Crystal record: SnS2O8 (C2/m)

This crystal was built from PtS2O8 (C2/m) by replacing Pt by Sn.

Method
The geometry is from r2SCAN+rVV10 (VASP, 520 eV cutoff) under symmetry constraints. Single-point runs followed with the hybrid HSE06 (VASP) and the hybrid DD-PBE0 (VASP). Values from rev-vdW-DF2 (VASP) follow a separate relaxation.

Computing times, on virtual CPUs of a shared Intel Xeon server
Method | k-points | One run
r2SCAN+rVV10 (VASP) | 5×5×6 | 4.1 min on 2 CPUs
rev-vdW-DF2 (VASP) | 5×5×6 | 2.8 min on 2 CPUs
r2SCAN (VASP) | 5×5×6 | 5.8 min on 1 CPU
DD-PBE0 (VASP) | 3×3×3 | 1.9 min on 12 CPUs
HSE06 (VASP) | 3×3×3 | 98 s on 12 CPUs
HSE06+BSE (VASP) | 5×5×7 | 26 min on 16 CPUs
One run is the wall time to compute the 11-atom cell from scratch, at fixed geometry with those k-points, plus any analysis of its bands, orbitals and charges, which differs between methods. One run of DD-PBE0 (VASP) leaves out the run for its permittivity. The time of a method with +BSE in its name includes its semilocal bands and screening, but not the run whose gap it borrows.

The formation energy's elemental references include the S8 molecule. Optical values are for the mean permittivity over polarisations, from direct transitions, broadened by 0.1 eV or more, and lack excitons, local fields and phonons. They have a k-mesh of their own (8×8×10), which can leave them a few per cent off. For HSE06 and DD-PBE0 they come from the transitions of r2SCAN+rVV10, all moved by the difference between the direct gaps, which can jump by a few tenths of an eV where that gap changes its k-point or its bands. The onset of absorption is not the band gap. In tests on known crystals, it was typically 23% too low in PBEsol and 8% too low in r2SCAN, but 9% too high with the hybrid HSE06. In tests on transparent crystals, the index at 589 nm was typically 11% too high in PBEsol and 6% too high in r2SCAN, and 3 or 4% off with the hybrid HSE06. DD-PBE0 is a dielectric-dependent global hybrid on PBE, whose share of exact exchange is 1/ε∞. By the cell's electronic permittivity in PBEsol, 1/ε∞ is 35.3%.

Properties
Property | r2SCAN+rVV10 | HSE06 | rev-vdW-DF2 | DD-PBE0
Band gap (eV) | 3.68 | 4.88 | 2.86 | 6.71
Formation energy (eV/atom) | −1.450 | n/a | −1.363 | n/a
Volume per atom (Å³) | 12.70 | n/a | 13.38 | n/a
Onset of strong absorption (10 per μm), in eV | 4.90 | 5.97 | 3.87 | 7.66
Reflectance at 589 nm (%) | 7.2 | 6.3 | 8.8 | 5.3
Refractive index at 589 nm | 1.74 | 1.67 | 1.84 | 1.60

In r2SCAN+rVV10 the gap is direct; the valence edge is mainly O p; the conduction edge is mainly Sn s and O p. Local-orbital LDA in the program SIESTA disagrees on the volume per atom, giving 11.56 Å³. Excitons were added by the Bethe-Salpeter equation (HSE06+BSE, in VASP), on r2SCAN bands moved rigidly to the gap of HSE06. In tests, such excitons' binding energies lay 10 to 90% above those of published calculations. The ions are held still. In a polar crystal their screening weakens the real binding, at times severalfold if it is well under 1 eV. The equation's k-mesh and limited bands can put its refractive index 5% off, or 10% near the absorption edge. HSE06's gap is often 1 to 3 eV too narrow in a wide-gap crystal, and about 1 eV in a thin film, which puts the excitons too low by as much, and an index up to 15% too high. In HSE06+BSE, the lowest direct exciton's binding energy is 1.46 eV and the mean refractive index at 589 nm is 1.75. The binding energy counts from the smallest direct gap, and that exciton is dark or weak.

Structure
The crystal is monoclinic (C2/m). Its primitive cell in extended XYZ format, in Å:
11
Lattice="4.8361 -3.1231 -0.062 4.8361 3.1231 -0.062 -0.8464 0 4.6348" pbc="T T T"
O 1.319 0 1.563
O 7.507 0 2.948
O 2.704 0 3.487
O 6.122 0 1.024
O 5.354 -1.952 3.506
O 3.472 1.952 1.005
O 3.472 -1.952 1.005
O 5.354 1.952 3.506
S 1.356 0 3.061
S 7.47 0 1.45
Sn 0 0 0

Sn has 6 O at 2.04 to 2.09 Å; S has 4 O at 1.41 to 1.53 Å.